Hexagonal TaPtCu from first principles

TaPtCu was modelled from TaNiCu (P-6m2) by replacing Ni by Pt.

Method
The geometry is from r2SCAN (500 eV cutoff) under symmetry constraints. Values from the hybrid HSE06 follow a separate relaxation.

Computing times, on virtual CPUs of a shared AMD EPYC server
Method | k-points | One run
r2SCAN | 11×11×15 | 41 s on 1 CPU
r2SCAN+rVV10 | 11×11×15 | 25 s on 1 CPU
HSE06 | 9×9×12 | 39 s on 4 CPUs
One run is the wall time to compute the 3-atom cell from scratch, at fixed geometry with those k-points, plus any analysis of its bands, orbitals and charges, which differs between methods.

The plasma energy is the unscreened one, from the bands' slopes on the Fermi surface, which was sampled on a fine grid of its own, and not on the k-mesh. It is not the plasmon's energy, which is shifted by transitions between bands. Among metals that have been measured, Drude fits to optical data mostly come within 10% of such values for simple and noble metals. They are up to about 40% lower for transition metals and their compounds, and lower still for strongly correlated ones. The mean over directions is a root mean square. Spin-orbit coupling can matter with Pt and Ta: in tests on metals with 5d elements, it lowered the plasma energy by 5% typically and 17% at most. The resistivity is only the part that phonons cause in a perfect, ordered crystal, by the Boltzmann equation with harmonic phonons and no thermal expansion. In tests, half of 74 compounds measured 1.1 to 2 times r2SCAN's value, or 1.2 to 2.1 times PBEsol's, in part from their defects. A quarter measured more, carbides often several times as much, and a few about a third less than was computed. Spin-orbit coupling is left out, and can matter with Pt or Ta: in tests with Ta, W, Re, Ir and Pt, leaving it out put the resistivity 4 to 36% low. The mean over directions is the inverse of the mean conductivity, and is near a polycrystal's value. HSE06 tends to make a metal's bands too wide and its moments too large, so a GGA is often nearer to measurement.

Properties
Method | Formation energy (eV/atom) | Volume per atom (Å³) | Resistivity from phonons at 300 K (mean over directions), in μΩ cm | Drude plasma energy (mean over directions), in eV
r2SCAN | −0.412 | 14.77 | 22.5 | 6.10
HSE06 | −0.446 | 14.81 | n/a | n/a

It has no band gap in r2SCAN. It has none in HSE06 either.

Stability
At 0 K, r2SCAN finds no imaginary vibration in a supercell of 240 atoms.

Structure
The crystal is hexagonal (P-6m2). Its primitive cell in extended XYZ format, in Å:
3
Lattice="4.3377 0 0 -2.1688 3.7565 0 0 0 2.72" pbc="T T T"
Pt 0 2.504 1.36
Cu 2.169 1.252 1.36
Ta 0 0 0